Crystal record: Y3LuO6 (R3)

Y3LuO6 was built from Y2O3 (Ia-3) by relaxing it anew from a structure of space group R-3c, then replacing 25% of the Y by Lu in an ordered pattern.

The geometry is from PBEsol (our DFT code, 420 eV cutoff) under symmetry constraints. Single-point runs followed with the hybrid HSE06@PBE (GPAW) and mBJ (VASP). Values from the machine-learned potential MACE-MPA-0+D3(BJ) follow a separate relaxation.

Computing times, on virtual CPUs of a shared Intel Xeon (Granite Rapids) server
Method | k-points | One run
PBEsol (our DFT code) | 6×6×6 | 75 s on 1 CPU
mBJ (VASP) | 6×6×6 | not given
HSE06@PBE (GPAW) | 3×3×3 | not given
MACE-MPA-0+D3(BJ) | n/a | under 1 s on 1 CPU
One run is the wall time to compute the 10-atom cell from scratch, at fixed geometry with those k-points, plus any analysis of its bands, orbitals and charges, which differs between methods.

Property | Method and value
Band gap (eV) | PBEsol gives 4.32, HSE06@PBE gives 6.31, mBJ gives 6.36
Formation energy (eV/atom) | PBEsol gives −3.596, MACE-MPA-0+D3(BJ) gives −3.789
Volume per atom (Å³) | PBEsol gives 14.06, MACE-MPA-0+D3(BJ) gives 14.32
Bulk modulus (GPa) | PBEsol gives 150, MACE-MPA-0+D3(BJ) gives 144
Harmonic-mean electron mass (m_e) | PBEsol gives 0.466
Shear modulus (GPa) | PBEsol gives 66, MACE-MPA-0+D3(BJ) gives 65
Debye temperature from elasticity (K) | PBEsol gives 446, MACE-MPA-0+D3(BJ) gives 441

In PBEsol the gap is indirect; the valence edge is mainly O p; the conduction edge is mainly Y s and O s.

At 0 K, PBEsol finds no imaginary vibration at the zone centre.

The crystal is trigonal, R3 (No. 146, hexagonal axes), with a = 5.718 Å, c = 14.893 Å. Its sites are O 9b (0.6643, 0.0423, 0.0842), 9b (0.2992, 0.0086, 0.2501); Lu 3a (0, 0, 0.8567); Y 3a (0, 0, 0.6404), 3a (0, 0, 0.3586), 3a (0, 0, 0.1413). Y has 6 O at 2.21 to 2.34 Å; Lu has 6 O at 2.18 to 2.29 Å.